Relaxed structures: Rh2Sn

In Rh2Sn, one Sn atom in 8 was replaced by Al or Ga. All runs used one cell of 24 atoms, in which the atoms and the lattice relaxed.

Al substituting for Sn in Rh2Sn (Pnma), 1 in 8, relaxed in PBEsol:
24
Lattice="-5.4789 4.1798 0.0154 5.4789 4.1798 -0.0154 0.0223 -4.1798 -7.9847" pbc="T T T"
Rh -3.669 -1.045 -7.418
Rh 1.973 -1.045 -7.432
Sn -1.02 -1.045 -7.192
Al -0.973 3.135 -7.166
Rh -5.22 1.021 -6.184
Rh 0.259 1.069 -6.199
Rh 3.038 1.021 -5.825
Rh -2.441 1.069 -5.81
Sn 1.708 -1.045 -4.817
Sn 1.729 3.135 -4.82
Rh -0.904 3.135 -4.622
Rh -0.926 -1.045 -4.543
Rh 0.918 1.048 -3.441
Rh 0.918 5.221 -3.441
Sn -1.71 1.063 -3.17
Sn -1.71 5.207 -3.17
Rh -3.023 3.135 -2.154
Rh 2.473 3.135 -2.18
Rh -0.285 3.135 -1.817
Rh 5.204 3.135 -1.799
Sn 1.022 1.055 -0.793
Sn 1.022 5.215 -0.793
Rh 3.683 5.151 -0.523
Rh -1.796 5.298 -0.508

Ga substituting for Sn in Rh2Sn (Pnma), 1 in 8, relaxed in PBEsol:
24
Lattice="-5.4848 4.1786 0.0203 5.4848 4.1786 -0.0203 0.0294 -4.1786 -7.9864" pbc="T T T"
Rh -3.656 -1.045 -7.416
Rh 1.972 -1.045 -7.426
Sn -1.01 -1.045 -7.196
Ga -0.962 3.134 -7.172
Rh -5.216 1.022 -6.181
Rh 0.269 1.068 -6.201
Rh 3.044 1.035 -5.824
Rh -2.441 1.055 -5.804
Sn 1.716 -1.045 -4.817
Sn 1.733 3.134 -4.817
Rh -0.908 3.134 -4.624
Rh -0.914 -1.045 -4.544
Rh 0.916 1.045 -3.443
Rh 0.916 5.223 -3.443
Sn -1.712 1.06 -3.168
Sn -1.712 5.208 -3.168
Rh 2.474 3.134 -2.183
Rh -3.024 3.134 -2.149
Rh -0.287 3.134 -1.823
Rh 5.21 3.134 -1.807
Sn 1.029 1.058 -0.797
Sn 1.029 5.21 -0.797
Rh 3.686 5.15 -0.528
Rh -1.799 5.296 -0.508
